Relaxed structures: CoCu3Ni4

In CoCu3Ni4, every Cu atom was replaced by Fe or In. Each began in the structure of CoCu3Ni4, and the atoms and the lattice relaxed within its symmetry.

CoIn3Ni4 (P4/mmm), spin-polarized, unstable to distortion according to a learned potential, relaxed in PBEsol (VASP):
{"group": "P4/mmm", "cell": {"a": 3.048, "c": 11.866}, "sites": [["Co", "1a", 0, 0, 0], ["In", "1b", 0, 0, 0.5], ["In", "2g", 0, 0, 0.2317], ["Ni", "2h", 0.5, 0.5, 0.1008], ["Ni", "2h", 0.5, 0.5, 0.3662]]}
